Crystal record: Cr2AgO4 (Fd-3m)

The starting structure is that of CuCr2O4 (Fd-3m), with Cu replaced by Ag.

Method
VASP relaxed the atoms and the lattice in PBE+U, with PBE PAW potentials (O, Cr_pv, Ag), a 520 eV cutoff, Gaussian smearing of 0.05 eV, U = 3.7 eV on Cr d and 5×5×5 k-points along the computed cell's own vectors. r2SCAN was run once at that geometry, with no U, from the same starting spins. Its potential for Cr has the 3p shell in the core. The spins are collinear and spin–orbit coupling is left out, so no moment has an orbital part. An atom's moment is the part within a sphere round it, so the atoms' moments needn't add up to the cell's. In a test, such moments on V to Ni lay typically 0.2 to 0.4 μB from measured ordered moments. In a test, a search of spin orders like the one below ended with antiparallel spins for three in four known antiferromagnets, and with parallel ones for seven in eight ferromagnets.

Computing times, on virtual CPUs of a shared server
Method | k-points | Work | Runs | Total CPU time
PBE+U (VASP) | 5×5×5 | 1 cell of 14 atoms, relaxed | 6 | 3 h
r2SCAN (VASP) | 5×5×5 | 1 cell of 14 atoms, fixed geometry | 1 | 11 min
A total includes any relaxation, mostly from another method's geometry, and further runs for band edges, spin states, other properties or references, whose cells and meshes can differ.

In a metal, r2SCAN tends to overstate moments. The PBE+U formation energy is against the pure elements, each relaxed by the same method but with no U on Cr. It includes the fitted corrections of Wang et al. (2021) that the Materials Project uses: −0.687 eV for each O and −1.999 eV for each Cr. In a test on known compounds, such values lay typically 0.05 eV per atom from measured enthalpies, and over 0.18 in one case of ten. It doesn't show whether the crystal is stable against other compounds.

Structure
The crystal is cubic (Fd-3m). Its 14-atom cell in extended XYZ format, in Å:
14
Lattice="0 4.364 4.364 4.364 0 4.364 4.364 4.364 0" pbc="T T T"
O 5.279 3.449 5.279
O 5.631 5.631 7.461
O 7.461 7.461 7.461
O 7.461 5.631 5.631
O 3.449 3.449 3.449
O 3.449 5.279 5.279
O 5.631 7.461 5.631
O 5.279 5.279 3.449
Cr 5.455 5.455 5.455
Cr 5.455 3.273 3.273
Cr 3.273 3.273 5.455
Cr 3.273 5.455 3.273
Ag 2.182 2.182 2.182
Ag 0 0 0

Spin moments in μB, in the same order of atoms:
PBE+U: −0.16 −0.16 −0.16 −0.16 −0.16 −0.16 −0.16 −0.16 2.91 2.91 2.91 2.91 −0.28 −0.28
r2SCAN: −0.11 −0.11 −0.11 −0.11 −0.11 −0.11 −0.11 −0.11 2.76 2.76 2.76 2.76 −0.20 −0.20

Results
Net spin moment of the 14-atom cell: PBE+U gives 10.00 μB, r2SCAN gives 10.00 μB
Formation energy: PBE+U gives −1.775 eV/atom
Volume: PBE+U gives 11.87 Å³ per atom

In PBE+U the state given has parallel spins, and no gap or one of under 0.1 eV. Its spins started with sizes of 4 μB on Cr. The crystal was first relaxed from a start with parallel spins, and two other patterns of signs were then tried at that geometry. The first state is the one given. The nearest other had antiparallel spins that cancel, and lay 49 meV per atom of Cr above it. An order that wasn't tried may lie lower. The relaxation kept the symmetry of the atoms and their starting spins. Any distortions of under 0.02 Å were then averaged out.